Relaxed structures: TiTaCo2Al4

One point defect at a time was put into TiTaCo2Al4: Ti vacancy; Ta vacancy; Co-on-Ta antisite. The perfect cell has 32 atoms. Its lattice was held, and the atoms relaxed.

A neutral Ti vacancy in TiTaCo2Al4 (Pmm2), 32-atom cell, relaxed in r2SCAN:
{"group": "Fmm2", "cell": {"a": 8.644, "b": 11.551, "c": 17.939}, "sites": [["Al", "4a", 0, 0, 0.3485], ["Al", "4a", 0, 0, 0.8474], ["Al", "8b", 0.25, 0.25, 0.0259], ["Al", "8b", 0.25, 0.25, 0.2472], ["Al", "8c", 0, 0.1196, 0.4919], ["Al", "8c", 0, 0.1381, 0.9811], ["Al", "8c", 0, 0.2476, 0.345], ["Al", "8d", 0.2421, 0, 0.0282], ["Al", "8d", 0.2476, 0, 0.2456], ["Co", "8c", 0, 0.1222, 0.2388], ["Co", "8c", 0, 0.1256, 0.7406], ["Co", "16e", 0.2376, 0.1275, 0.6372], ["Ta", "16e", 0.2493, 0.1254, 0.3857], ["Ti", "4a", 0, 0, 0.6309], ["Ti", "8c", 0, 0.2396, 0.1312]]}

A neutral Ti vacancy in TiTaCo2Al4 (Pmm2), 32-atom cell, relaxed in PBEsol:
{"group": "Fmm2", "cell": {"a": 8.631, "b": 11.547, "c": 17.866}, "sites": [["Al", "4a", 0, 0, 0.3488], ["Al", "4a", 0, 0, 0.8469], ["Al", "8b", 0.25, 0.25, 0.0259], ["Al", "8b", 0.25, 0.25, 0.2472], ["Al", "8c", 0, 0.1201, 0.4917], ["Al", "8c", 0, 0.1366, 0.9819], ["Al", "8c", 0, 0.2462, 0.3448], ["Al", "8d", 0.242, 0, 0.0283], ["Al", "8d", 0.2484, 0, 0.2456], ["Co", "8c", 0, 0.1203, 0.2373], ["Co", "8c", 0, 0.1263, 0.7399], ["Co", "16e", 0.2373, 0.1275, 0.6371], ["Ta", "16e", 0.2497, 0.1254, 0.886], ["Ti", "4a", 0, 0, 0.6318], ["Ti", "8c", 0, 0.2396, 0.1319]]}

A neutral Ti vacancy in TiTaCo2Al4 (Pmm2), 32-atom cell, relaxed in r2SCAN+rVV10:
{"group": "Fmm2", "cell": {"a": 8.627, "b": 11.527, "c": 17.906}, "sites": [["Al", "4a", 0, 0, 0.3485], ["Al", "4a", 0, 0, 0.8474], ["Al", "8b", 0.25, 0.25, 0.0258], ["Al", "8b", 0.25, 0.25, 0.2472], ["Al", "8c", 0, 0.1197, 0.4919], ["Al", "8c", 0, 0.1376, 0.9813], ["Al", "8c", 0, 0.2477, 0.345], ["Al", "8d", 0.2419, 0, 0.0283], ["Al", "8d", 0.2476, 0, 0.2456], ["Co", "8c", 0, 0.1221, 0.2387], ["Co", "8c", 0, 0.1256, 0.7405], ["Co", "16e", 0.238, 0.1274, 0.6373], ["Ta", "16e", 0.2492, 0.1254, 0.3856], ["Ti", "4a", 0, 0, 0.6309], ["Ti", "8c", 0, 0.2394, 0.1311]]}

A neutral Ta vacancy in TiTaCo2Al4 (Pmm2), 32-atom cell, relaxed in r2SCAN:
{"group": "Fmm2", "cell": {"a": 8.644, "b": 11.551, "c": 17.939}, "sites": [["Al", "8b", 0.25, 0.25, 0.1102], ["Al", "8c", 0, 0.1224, 0.8717], ["Al", "8c", 0, 0.1234, 0.3742], ["Al", "8c", 0, 0.124, 0.1502], ["Al", "8c", 0, 0.136, 0.6488], ["Al", "8d", 0.2486, 0, 0.6148], ["Al", "16e", 0.2347, 0.1155, 0.4743], ["Co", "4a", 0, 0, 0.2635], ["Co", "4a", 0, 0, 0.756], ["Co", "8b", 0.25, 0.25, 0.3674], ["Co", "8c", 0, 0.2498, 0.7645], ["Co", "8d", 0.2444, 0, 0.8613], ["Ta", "4a", 0, 0, 0.0095], ["Ta", "8c", 0, 0.242, 0.0086], ["Ti", "16e", 0.2492, 0.1267, 0.2553]]}

A neutral Ta vacancy in TiTaCo2Al4 (Pmm2), 32-atom cell, relaxed in PBEsol:
{"group": "Fmm2", "cell": {"a": 8.631, "b": 11.547, "c": 17.866}, "sites": [["Al", "8b", 0.25, 0.25, 0.1104], ["Al", "8c", 0, 0.1223, 0.8713], ["Al", "8c", 0, 0.1237, 0.3738], ["Al", "8c", 0, 0.1248, 0.1506], ["Al", "8c", 0, 0.1351, 0.6482], ["Al", "8d", 0.2495, 0, 0.6158], ["Al", "16e", 0.234, 0.1156, 0.4745], ["Co", "4a", 0, 0, 0.2632], ["Co", "4a", 0, 0, 0.7555], ["Co", "8b", 0.25, 0.25, 0.3669], ["Co", "8c", 0, 0.2496, 0.7641], ["Co", "8d", 0.2449, 0, 0.8607], ["Ta", "4a", 0, 0, 0.0095], ["Ta", "8c", 0, 0.2408, 0.0085], ["Ti", "16e", 0.2496, 0.1268, 0.256]]}

A neutral Ta vacancy in TiTaCo2Al4 (Pmm2), 32-atom cell, relaxed in r2SCAN+rVV10:
{"group": "Fmm2", "cell": {"a": 8.627, "b": 11.527, "c": 17.906}, "sites": [["Al", "8b", 0.25, 0.25, 0.1104], ["Al", "8c", 0, 0.1225, 0.8717], ["Al", "8c", 0, 0.1233, 0.3742], ["Al", "8c", 0, 0.124, 0.1502], ["Al", "8c", 0, 0.1358, 0.6487], ["Al", "8d", 0.2486, 0, 0.6148], ["Al", "16e", 0.2344, 0.1155, 0.4744], ["Co", "4a", 0, 0, 0.2635], ["Co", "4a", 0, 0, 0.7561], ["Co", "8b", 0.25, 0.25, 0.3675], ["Co", "8c", 0, 0.2498, 0.7645], ["Co", "8d", 0.2444, 0, 0.8613], ["Ta", "4a", 0, 0, 0.0094], ["Ta", "8c", 0, 0.242, 0.0085], ["Ti", "16e", 0.2492, 0.1267, 0.2552]]}

A neutral Co-on-Ta antisite in TiTaCo2Al4 (Pmm2), 32-atom cell, relaxed in r2SCAN:
{"group": "Fmm2", "cell": {"a": 8.644, "b": 11.551, "c": 17.939}, "sites": [["Al", "8b", 0.25, 0.25, 0.1137], ["Al", "8c", 0, 0.1224, 0.1495], ["Al", "8c", 0, 0.123, 0.3738], ["Al", "8c", 0, 0.1241, 0.8711], ["Al", "8c", 0, 0.1289, 0.6452], ["Al", "8d", 0.2441, 0, 0.6111], ["Al", "16e", 0.2359, 0.1156, 0.4746], ["Co", "4a", 0, 0, 0.2639], ["Co", "4a", 0, 0, 0.5224], ["Co", "4a", 0, 0, 0.7571], ["Co", "8b", 0.25, 0.25, 0.3682], ["Co", "8c", 0, 0.2489, 0.2628], ["Co", "8d", 0.2438, 0, 0.8611], ["Ta", "4a", 0, 0, 0.0083], ["Ta", "8c", 0, 0.2421, 0.0095], ["Ti", "16e", 0.2492, 0.1257, 0.7546]]}

A neutral Co-on-Ta antisite in TiTaCo2Al4 (Pmm2), 32-atom cell, relaxed in PBEsol:
{"group": "Fmm2", "cell": {"a": 8.631, "b": 11.547, "c": 17.866}, "sites": [["Al", "8b", 0.25, 0.25, 0.1138], ["Al", "8c", 0, 0.1225, 0.1497], ["Al", "8c", 0, 0.1234, 0.3735], ["Al", "8c", 0, 0.1242, 0.8708], ["Al", "8c", 0, 0.1289, 0.6452], ["Al", "8d", 0.2443, 0, 0.6118], ["Al", "16e", 0.2355, 0.1159, 0.4745], ["Co", "4a", 0, 0, 0.2637], ["Co", "4a", 0, 0, 0.5228], ["Co", "4a", 0, 0, 0.7568], ["Co", "8b", 0.25, 0.25, 0.3675], ["Co", "8c", 0, 0.249, 0.2624], ["Co", "8d", 0.2442, 0, 0.8604], ["Ta", "4a", 0, 0, 0.0084], ["Ta", "8c", 0, 0.2413, 0.0095], ["Ti", "16e", 0.2492, 0.1257, 0.7553]]}

A neutral Co-on-Ta antisite in TiTaCo2Al4 (Pmm2), 32-atom cell, relaxed in r2SCAN+rVV10:
{"group": "Fmm2", "cell": {"a": 8.627, "b": 11.527, "c": 17.906}, "sites": [["Al", "8b", 0.25, 0.25, 0.1137], ["Al", "8c", 0, 0.1224, 0.1495], ["Al", "8c", 0, 0.1229, 0.3739], ["Al", "8c", 0, 0.1241, 0.8711], ["Al", "8c", 0, 0.1288, 0.6452], ["Al", "8d", 0.2442, 0, 0.6111], ["Al", "16e", 0.2359, 0.1157, 0.4746], ["Co", "4a", 0, 0, 0.2639], ["Co", "4a", 0, 0, 0.522], ["Co", "4a", 0, 0, 0.7572], ["Co", "8b", 0.25, 0.25, 0.3682], ["Co", "8c", 0, 0.2488, 0.2628], ["Co", "8d", 0.2438, 0, 0.8611], ["Ta", "4a", 0, 0, 0.0083], ["Ta", "8c", 0, 0.2421, 0.0095], ["Ti", "16e", 0.2492, 0.1257, 0.7546]]}
